Relaxed structures: In3Al4As5Sb2

One point defect at a time was put into In3Al4As5Sb2: Sb-on-As antisite (site 4 of 5); Al-on-Sb antisite (next to 3 Al and 1 In). The perfect cell has 42 atoms. Its lattice was held, and the atoms relaxed.

A neutral Sb-on-As antisite (site 4 of 5) in In3Al4As5Sb2 (Cm), 42-atom cell, relaxed in r2SCAN:
42
Lattice="-6.3682 3.6767 0 0 7.3534 0 2.1227 -1.2256 -24.2799" pbc="T T T"
Al -4.231 2.443 -24.226
Al 0 2.467 -24.226
Al -2.137 6.12 -24.226
As -4.224 2.439 -21.783
As 0 2.476 -21.783
As -2.144 6.116 -21.783
In 0 0 -20.953
In -2.123 3.677 -20.82
In -4.245 7.353 -20.82
Sb 0 0 -18.183
As -2.123 3.677 -18.181
As -4.245 7.353 -18.181
In -2.22 1.282 -17.183
In 0 4.789 -17.183
In -4.147 4.959 -17.183
As -2.136 1.233 -14.541
As -4.233 4.91 -14.54
As 0 4.888 -14.54
Al 0 2.448 -13.835
Al -4.248 2.453 -13.835
Al -2.121 6.13 -13.835
Sb 0 2.445 -11.177
Sb -4.25 2.453 -11.177
Sb -2.117 6.131 -11.177
Al 0.001 -0.001 -10.217
Al -2.122 3.677 -10.232
Al -4.246 7.353 -10.232
As 0 0 -7.761
As -2.123 3.678 -7.771
As -4.246 7.353 -7.771
Al -2.124 1.226 -7.059
Al -4.245 4.903 -7.054
Al 0 4.901 -7.054
As -2.124 1.226 -4.62
As -4.245 4.903 -4.612
As 0 4.901 -4.612
In -0.003 2.449 -3.692
In -4.244 2.45 -3.693
In -2.122 6.131 -3.692
Sb -4.236 2.446 -0.882
Sb -0.01 2.445 -0.882
Sb -2.123 6.139 -0.882

A neutral Sb-on-As antisite (site 4 of 5) in In3Al4As5Sb2 (Cm), 42-atom cell, relaxed in PBEsol:
42
Lattice="-6.353 3.6679 -0.0001 -0.0001 7.3357 -0.0001 2.1173 -1.2224 -24.1843" pbc="T T T"
Al -4.221 2.437 -24.132
Al 0 2.463 -24.133
Al -2.133 6.105 -24.133
As -4.213 2.433 -21.69
As 0 2.471 -21.691
As -2.14 6.101 -21.691
In 0 0 -20.871
In -2.118 3.668 -20.735
In -4.236 7.336 -20.735
Sb 0 0 -18.111
As -2.118 3.668 -18.107
As -4.235 7.336 -18.107
In -2.215 1.279 -17.116
In 0 4.778 -17.116
In -4.138 4.946 -17.116
As -2.131 1.23 -14.484
As -4.224 4.898 -14.483
As -0.001 4.877 -14.483
Al -4.239 2.447 -13.788
Al -0.001 2.442 -13.788
Al -2.115 6.115 -13.788
Sb -4.24 2.448 -11.137
Sb 0 2.438 -11.137
Sb -2.112 6.117 -11.137
Al 0.001 -0.001 -10.177
Al -2.117 3.668 -10.194
Al -4.236 7.335 -10.194
As 0 0 -7.722
As -2.118 3.669 -7.735
As -4.237 7.336 -7.735
Al -2.12 1.224 -7.036
Al -4.234 4.892 -7.03
Al -0.001 4.889 -7.03
As -2.119 1.223 -4.597
As -4.235 4.891 -4.588
As 0 4.89 -4.588
In -4.233 2.444 -3.678
In -0.003 2.443 -3.678
In -2.117 6.117 -3.678
Sb -4.225 2.439 -0.882
Sb -0.011 2.439 -0.882
Sb -2.117 6.126 -0.882

A neutral Al-on-Sb antisite (next to 3 Al and 1 In) in In3Al4As5Sb2 (Cm), 42-atom cell, relaxed in r2SCAN:
42
Lattice="-6.3682 3.6767 0 0 7.3534 0 2.1227 -1.2256 -24.2799" pbc="T T T"
Al -0.003 2.55 -24.147
Al -2.038 6.079 -24.148
Al 2.035 6.081 -24.147
As 0.002 2.437 -21.711
As -4.233 2.457 -21.711
As -2.128 6.131 -21.712
In -2.106 3.683 -20.778
In 0.003 7.336 -20.778
In -4.257 7.36 -20.782
As -2.12 3.677 -18.151
As -4.245 7.353 -18.154
As 0.001 7.351 -18.151
In -2.123 1.225 -17.233
In -4.245 4.902 -17.233
In 0.001 4.901 -17.227
As -2.123 1.226 -14.585
As -4.246 4.903 -14.585
As 0 4.902 -14.58
Al -4.245 2.452 -13.874
Al -0.001 2.451 -13.874
Al -2.124 6.129 -13.878
Sb -4.245 2.451 -11.215
Sb 0 2.451 -11.215
Sb -2.123 6.128 -11.22
Al -2.123 3.679 -10.246
Al -4.245 7.353 -10.245
Al -0.002 7.353 -10.246
As -2.124 3.681 -7.795
As -4.243 7.352 -7.794
As -0.005 7.352 -7.795
Al -2.124 1.232 -7.069
Al -4.251 4.9 -7.069
Al 0.003 4.901 -7.069
As -4.228 4.913 -4.637
As -0.02 4.914 -4.635
As -2.123 8.559 -4.637
In -4.246 2.451 -3.731
In -0.001 2.452 -3.731
In -2.126 6.13 -3.589
Al -2.117 6.125 -0.973
Sb 0.002 2.454 -0.869
Sb -4.247 9.802 -0.869

A neutral Al-on-Sb antisite (next to 3 Al and 1 In) in In3Al4As5Sb2 (Cm), 42-atom cell, relaxed in PBEsol:
42
Lattice="-6.353 3.6679 -0.0001 -0.0001 7.3357 -0.0001 2.1173 -1.2224 -24.1843" pbc="T T T"
Al -0.002 2.556 -24.061
Al -2.024 6.059 -24.062
Al 2.02 6.06 -24.061
As -0.001 2.43 -21.624
As -4.223 2.453 -21.624
As -2.129 6.12 -21.624
In -2.101 3.677 -20.698
In -4.252 7.346 -20.701
In 0 7.317 -20.698
As -2.117 3.67 -18.079
As -4.237 7.337 -18.081
As -0.001 7.334 -18.079
In -2.119 1.224 -17.168
In -4.237 4.891 -17.168
In 0 4.891 -17.16
As -2.119 1.224 -14.528
As -4.237 4.891 -14.528
As -0.001 4.891 -14.522
Al -4.236 2.446 -13.826
Al -0.001 2.445 -13.826
Al -2.12 6.114 -13.831
Sb -4.234 2.445 -11.173
Sb 0.001 2.444 -11.172
Sb -2.117 6.113 -11.18
Al -2.117 3.67 -10.205
Al -4.233 7.334 -10.205
Al -0.002 7.334 -10.205
As -2.117 3.674 -7.755
As -4.23 7.333 -7.755
As -0.005 7.333 -7.755
Al -2.117 1.23 -7.043
Al -4.242 4.886 -7.043
Al 0.006 4.887 -7.042
As -4.219 4.899 -4.61
As -0.015 4.899 -4.608
As -2.117 8.54 -4.61
In -4.234 2.445 -3.702
In 0.001 2.445 -3.702
In -2.118 6.113 -3.591
Al -2.116 6.112 -0.985
Sb 0 2.446 -0.861
Sb -4.236 9.78 -0.861
